Computed properties of SnReS4 (Pmma)

SnReS4 was modelled from SnMoS4 (Pmma; itself made from MoS2 by substitution) by replacing Mo by Re.

Method
We optimised the atoms and lattice with plane-wave PBEsol in VASP, keeping the symmetry. For comparison we relaxed it with the machine-learned potential PET-OMat-S.

Computing times, on virtual CPUs of a shared Intel Xeon server
Method | k-points | One run
PBEsol (VASP) | 3×10×5 | 4.3 min on 1 CPU
r2SCAN (VASP) | 3×10×5 | 6.9 min on 2 CPUs
PET-OMat-S | n/a | under 1 s on 1 CPU
One run is the wall time to compute the 12-atom cell from scratch, at fixed geometry with those k-points, plus any analysis of its bands, orbitals and charges, which differs between methods.

The cell's proportions changed by 38% as it relaxed. The formation energy's elemental references include the S8 molecule. The density of states is a broadened average over interpolated bands, and can be 20% or more from the value at the Fermi level itself.

Structure
The crystal is orthorhombic (Pmma). Its primitive cell in extended XYZ format, in Å:
12
Lattice="0 -9.4727 0 0 0 3.1044 -7.9995 0 0" pbc="T T T"
S -1.374 -5.615 1.552
S -3.735 -3.747 0
S -1.374 -8.594 1.552
S -3.735 -0.99 0
S -4.265 -5.726 0
S -6.626 -3.858 1.552
S -4.265 -8.483 0
S -6.626 -0.879 1.552
Re -2.363 -7.105 0
Re -5.637 -2.368 0
Sn -0.863 -2.368 1.552
Sn -7.136 -7.105 1.552

Stability
At 0 K, PET-OMat-S finds no imaginary vibration in a supercell of 48 atoms.

Properties
Formation energy (eV/atom): PBEsol gives −0.253, PET-OMat-S gives −0.179
Volume per atom (Å³): PBEsol gives 19.60, PET-OMat-S gives 21.14
Bulk modulus (GPa): PET-OMat-S gives 39
Density of states within 0.4 eV of E_F (states/eV per atom): PBEsol gives 0.37

It has no band gap in PBEsol, and the states at the Fermi level are mainly Re d and S p.